Relaxed structures: TiRuO3

One point defect at a time was put into TiRuO3: Ti vacancy; Ti-on-Ru antisite; C interstitial. The perfect cell has 40 atoms. Its lattice was held, and the atoms relaxed.

TiRuO3 (R-3), relaxed in r2SCAN+D3(BJ):
{"group": "R-3", "cell": {"a": 5.256, "c": 12.911}, "sites": [["O", "18f", 0.0064, 0.3477, 0.4191], ["Ru", "6c", 0, 0, 0.3407], ["Ti", "6c", 0, 0, 0.1545]]}

A neutral Ti vacancy in TiRuO3 (R-3), 40-atom cell, spin-polarized, relaxed in r2SCAN:
{"group": "R3", "cell": {"a": 10.53, "c": 12.979}, "sites": [["O", "9b", 0.003, 0.1716, 0.4159], ["O", "9b", 0.0034, 0.3248, 0.5826], ["O", "9b", 0.0037, 0.843, 0.2464], ["O", "9b", 0.0073, 0.2017, 0.0803], ["O", "9b", 0.0111, 0.6723, 0.085], ["O", "9b", 0.1609, 0.0079, 0.7562], ["O", "9b", 0.1637, 0.6728, 0.2458], ["O", "9b", 0.1671, 0.6736, 0.5857], ["Ru", "3a", 0, 0, 0.3337], ["Ru", "3a", 0, 0, 0.6586], ["Ru", "9b", 0.0078, 0.5045, 0.3417], ["Ru", "9b", 0.169, 0.3438, 0.9912], ["Ti", "3a", 0, 0, 0.8537], ["Ti", "9b", 0.0079, 0.5059, 0.1553], ["Ti", "9b", 0.0215, 0.5101, 0.8472]]}

A neutral Ti vacancy in TiRuO3 (R-3), 40-atom cell, spin-polarized, relaxed in PBEsol:
{"group": "R3", "cell": {"a": 10.53, "c": 12.728}, "sites": [["O", "9b", 0.0048, 0.6763, 0.5834], ["O", "9b", 0.0057, 0.1609, 0.2443], ["O", "9b", 0.0059, 0.832, 0.0798], ["O", "9b", 0.007, 0.8322, 0.4195], ["O", "9b", 0.011, 0.3409, 0.0824], ["O", "9b", 0.1356, 0.4635, 0.5867], ["O", "9b", 0.1593, 0.1574, 0.7549], ["O", "9b", 0.1667, 0.4961, 0.2518], ["Ru", "3a", 0, 0, 0.3402], ["Ru", "3a", 0, 0, 0.6674], ["Ru", "9b", 0.0104, 0.5023, 0.3421], ["Ru", "9b", 0.1701, 0.8285, 0.9914], ["Ti", "3a", 0, 0, 0.1446], ["Ti", "9b", 0.1691, 0.8286, 0.179], ["Ti", "9b", 0.176, 0.8234, 0.4852]]}

A neutral Ti vacancy in TiRuO3 (R-3), 40-atom cell, spin-polarized, relaxed in r2SCAN+D3(BJ):
{"group": "R3", "cell": {"a": 10.512, "c": 12.911}, "sites": [["O", "9b", 0.003, 0.8428, 0.2457], ["O", "9b", 0.0033, 0.1716, 0.4158], ["O", "9b", 0.0034, 0.3247, 0.5828], ["O", "9b", 0.007, 0.2009, 0.0804], ["O", "9b", 0.011, 0.6721, 0.0848], ["O", "9b", 0.1611, 0.0076, 0.7563], ["O", "9b", 0.1641, 0.6732, 0.2461], ["O", "9b", 0.1668, 0.6732, 0.5858], ["Ru", "3a", 0, 0, 0.3335], ["Ru", "3a", 0, 0, 0.6586], ["Ru", "9b", 0.0077, 0.5047, 0.3419], ["Ru", "9b", 0.1689, 0.3438, 0.991], ["Ti", "3a", 0, 0, 0.8541], ["Ti", "9b", 0.0077, 0.5057, 0.1553], ["Ti", "9b", 0.0214, 0.5101, 0.8473]]}

A neutral Ti-on-Ru antisite in TiRuO3 (R-3), 40-atom cell, relaxed in r2SCAN:
{"group": "R3", "cell": {"a": 10.53, "c": 12.979}, "sites": [["O", "9b", 0.004, 0.1652, 0.4216], ["O", "9b", 0.0074, 0.3399, 0.2479], ["O", "9b", 0.0084, 0.6712, 0.0856], ["O", "9b", 0.0098, 0.8579, 0.2446], ["O", "9b", 0.0133, 0.1761, 0.0795], ["O", "9b", 0.16, 0.667, 0.2503], ["O", "9b", 0.1636, 0.6677, 0.5818], ["O", "9b", 0.1641, 0.0029, 0.7545], ["Ru", "3a", 0, 0, 0.6619], ["Ru", "9b", 0.1669, 0.3339, 0.6736], ["Ru", "9b", 0.1736, 0.8264, 0.9911], ["Ti", "3a", 0, 0, 0.1345], ["Ti", "3a", 0, 0, 0.3504], ["Ti", "3a", 0, 0, 0.8463], ["Ti", "9b", 0.0001, 0.5024, 0.8477], ["Ti", "9b", 0.1672, 0.8291, 0.4906]]}

A neutral Ti-on-Ru antisite in TiRuO3 (R-3), 40-atom cell, relaxed in PBEsol:
{"group": "R3", "cell": {"a": 10.53, "c": 12.728}, "sites": [["O", "9b", 0.0005, 0.1635, 0.246], ["O", "9b", 0.0005, 0.8286, 0.4144], ["O", "9b", 0.0013, 0.3283, 0.4165], ["O", "9b", 0.0036, 0.6631, 0.2493], ["O", "9b", 0.1514, 0.1431, 0.757], ["O", "9b", 0.1623, 0.668, 0.7501], ["O", "9b", 0.166, 0.0051, 0.5779], ["O", "9b", 0.1682, 0.4885, 0.5891], ["Ru", "3a", 0, 0, 0.3372], ["Ru", "9b", 0.0007, 0.5006, 0.6595], ["Ru", "9b", 0.0161, 0.5081, 0.3424], ["Ti", "3a", 0, 0, 0.152], ["Ti", "3a", 0, 0, 0.6504], ["Ti", "3a", 0, 0, 0.868], ["Ti", "9b", 0.0006, 0.5029, 0.1519], ["Ti", "9b", 0.0051, 0.5037, 0.8433]]}

A neutral Ti-on-Ru antisite in TiRuO3 (R-3), 40-atom cell, relaxed in r2SCAN+D3(BJ):
{"group": "R3", "cell": {"a": 10.512, "c": 12.911}, "sites": [["O", "9b", 0.0041, 0.1652, 0.4217], ["O", "9b", 0.0074, 0.3398, 0.2481], ["O", "9b", 0.0081, 0.6709, 0.0854], ["O", "9b", 0.0095, 0.8578, 0.2444], ["O", "9b", 0.0131, 0.1762, 0.0794], ["O", "9b", 0.1603, 0.6671, 0.2505], ["O", "9b", 0.1635, 0.6674, 0.5819], ["O", "9b", 0.1642, 0.0027, 0.7545], ["Ru", "3a", 0, 0, 0.6618], ["Ru", "9b", 0.1669, 0.8331, 0.6738], ["Ru", "9b", 0.1737, 0.8263, 0.9909], ["Ti", "3a", 0, 0, 0.1342], ["Ti", "3a", 0, 0, 0.3506], ["Ti", "3a", 0, 0, 0.8465], ["Ti", "9b", 0.0002, 0.5026, 0.8478], ["Ti", "9b", 0.1673, 0.8293, 0.4906]]}

A neutral C interstitial in TiRuO3 (R-3), 40-atom cell, relaxed in r2SCAN:
41
Lattice="5.2649 3.0397 -4.3264 0 6.0794 4.3264 5.2649 -3.0397 4.3264" pbc="T T T"
Ti 5.244 3.076 -2.306
O 6.07 1.572 -1.113
O 3.557 3.065 -1.132
O 6.042 4.492 -1.089
Ru 2.615 1.481 -0.166
Ru 7.874 1.544 -0.105
Ru 5.241 6.078 -0.061
Ru 5.229 3.009 0.098
O 4.315 1.309 0.963
O 1.867 3.001 1.037
O 7.023 0.081 1.115
O 1.654 0.168 1.139
O 9.573 1.509 1.097
O 7.07 3.039 1.121
O 4.325 4.615 1.11
O 4.447 7.58 1.146
O 6.898 6.073 1.202
Ti 2.547 4.62 1.858
Ti 5.27 0.003 1.958
Ti 7.903 4.569 1.998
Ti 2.619 1.464 2.295
Ti 7.927 1.547 2.304
Ti 5.254 6.094 2.344
O 4.123 2.692 2.967
O 6.022 -1.456 3.238
O 3.579 -0.004 3.197
O 8.71 3.088 3.221
O 0.882 4.636 3.223
O 6.249 4.62 3.22
O 3.476 5.941 3.198
O 8.745 6.051 3.214
O 6.257 1.406 3.259
C 3.001 3.098 3.441
Ru 5.497 3.015 4.296
Ru 5.264 0.022 4.412
Ru 2.618 4.565 4.436
Ru 7.941 4.612 4.442
O 4.484 4.484 5.403
O 4.391 1.65 5.453
O 7.032 3.177 5.599
Ti 5.23 3.07 6.725

A neutral C interstitial in TiRuO3 (R-3), 40-atom cell, relaxed in PBEsol:
41
Lattice="5.2651 3.0398 -4.2428 0 6.0796 4.2428 5.2651 -3.0398 4.2428" pbc="T T T"
Ti 5.24 3.074 -2.267
O 6.093 1.571 -1.076
O 3.542 3.045 -1.093
O 6.041 4.509 -1.043
Ru 2.611 1.471 -0.174
Ru 7.876 1.545 -0.097
Ru 5.242 6.077 -0.051
Ru 5.227 3.006 0.097
O 4.316 1.32 0.913
O 1.839 2.972 0.994
O 7.032 0.066 1.079
O 1.653 0.159 1.111
O 9.589 1.532 1.066
O 7.047 3.04 1.083
O 4.332 4.589 1.074
O 4.434 7.59 1.103
O 6.914 6.095 1.167
Ti 2.527 4.61 1.807
Ti 5.273 0.005 1.909
Ti 7.906 4.575 1.939
Ti 2.622 1.455 2.26
Ti 7.935 1.552 2.272
Ti 5.253 6.092 2.305
O 4.134 2.67 2.92
O 3.473 5.96 3.13
O 6.032 -1.452 3.196
O 3.575 -0.019 3.156
O 6.256 1.418 3.215
O 8.73 3.091 3.181
O 0.873 4.612 3.184
O 6.244 4.602 3.169
O 8.734 6.069 3.167
C 3.002 3.104 3.366
Ru 5.502 3.017 4.217
Ru 5.265 0.027 4.328
Ru 2.62 4.589 4.341
Ru 7.941 4.616 4.35
O 4.41 1.639 5.339
O 4.466 4.485 5.278
O 7.04 3.206 5.497
Ti 5.234 3.075 6.609
